AgZn2InSe4 (I-42m)

This crystal was derived from AgCd2InTe4 (I-42m) by replacing Cd by Zn, then replacing Te by Se.

PBEsol: plane-wave DFT (VASP), gave the structure
HSE06@PBE: hybrid DFT (GPAW), at the PBEsol geometry
SevenNet-0: machine-learned potential, relaxed for itself
PBE+D3(BJ): plane-wave DFT (GPAW), at the PBEsol geometry

Computing times, on virtual CPUs of a shared server
Method | k-points | One run
PBEsol (VASP) | 6×6×6 | not given
PBE+D3(BJ) (GPAW) | 6×6×6 | 4.1 min on 2 CPUs
HSE06@PBE (GPAW) | 3×3×3 | 3.4 min on 2 CPUs
SevenNet-0 | n/a | 1.1 s on 1 CPU
One run is the wall time to compute the 8-atom cell from scratch, at fixed geometry with those k-points, plus any analysis of its bands, orbitals and charges, which differs between methods.

Property | Method and value
Band gap (eV) | PBEsol gives 0.40, HSE06@PBE gives 1.42, PBE+D3(BJ) gives 0.50
Formation energy (eV/atom) | PBEsol gives −0.506, SevenNet-0 gives −0.561
Volume per atom (Å³) | PBEsol gives 24.75, SevenNet-0 gives 26.28
Bulk modulus (GPa) | SevenNet-0 gives 48
Harmonic-mean electron mass (m_e) | PBEsol gives 0.048
Harmonic-mean hole mass (m_e) | PBEsol gives 0.12

In PBEsol the gap is direct; the valence edge is mainly Se p and Ag d; the conduction edge is mainly Se s and Zn s.

At 0 K, SevenNet-0 finds no imaginary vibration in a supercell of 64 atoms.

The crystal is tetragonal (I-42m). Its primitive cell in POSCAR format:
AgZn2InSe4
1.0
0 5.8409 -4.1166
0 5.8409 4.1166
4.1166 -5.8409 0
Ag Zn In Se
1 2 1 4
Direct
0 0 0
0.75 0.25 0.5
0.25 0.75 0.5
0.5 0.5 0
0.1145 0.1145 0.4983
0.8855 0.3839 0
0.6161 0.6161 0.5017
0.3839 0.8855 0

Zn has 4 Se at 2.46 Å; In has 4 Se at 2.60 Å; Ag has 4 Se at 2.59 Å.